Relaxed structures: Ca2Au2Pb

Films of Ca2Au2Pb with (100) faces were cut to different thicknesses. Each has the bulk's composition, and bare surfaces. The in-plane lattice was held at the bulk's, and all atoms relaxed.

Ca2Au2Pb (P4/mbm), relaxed in LDA (SIESTA):
{"group": "P4/mbm", "cell": {"a": 7.862, "c": 3.797}, "sites": [["Au", "4g", 0.1245, 0.6245, 0], ["Ca", "4h", 0.1736, 0.3264, 0.5], ["Pb", "2a", 0, 0, 0]]}

The (100) surface of Ca2Au2Pb (P4/mbm), 4.0 Å film, relaxed in LDA (SIESTA):
5
Lattice="7.8626 0 0 0 3.7972 0 0 0 15.7536" pbc="T T F"
Au 4.983 0 6.773
Ca 2.532 1.899 6.814
Pb 0 0 7.877
Ca 5.33 1.899 8.94
Au 2.88 0 8.981

The (100) surface of Ca2Au2Pb (P4/mbm), 7.9 Å film, relaxed in LDA (SIESTA):
10
Lattice="7.8626 0 0 0 3.7972 0 0 0 19.7248" pbc="T T F"
Ca 2.529 1.899 6.752
Au 4.944 0 6.921
Pb 7.836 0 7.797
Au 2.963 0 8.99
Ca 5.317 1.899 9.192
Ca 1.385 1.899 10.532
Au 6.895 0 10.735
Pb 3.904 0 11.928
Au 1.012 0 12.803
Ca 6.46 1.899 12.973

The (100) surface of Ca2Au2Pb (P4/mbm), 11.9 Å film, relaxed in LDA (SIESTA):
15
Lattice="7.8626 0 0 0 3.7972 0 0 0 23.696" pbc="T T F"
Ca 2.435 1.899 6.798
Au 4.906 0 6.976
Pb 7.762 0 7.872
Au 2.888 0 8.945
Ca 5.264 1.899 9.261
Ca 1.378 1.899 10.562
Au 6.93 0 10.792
Pb 3.931 0 11.848
Au 0.933 0 12.904
Ca 6.484 1.899 13.134
Ca 2.599 1.899 14.435
Au 4.974 0 14.751
Pb 0.101 0 15.824
Au 2.957 0 16.72
Ca 5.427 1.899 16.898
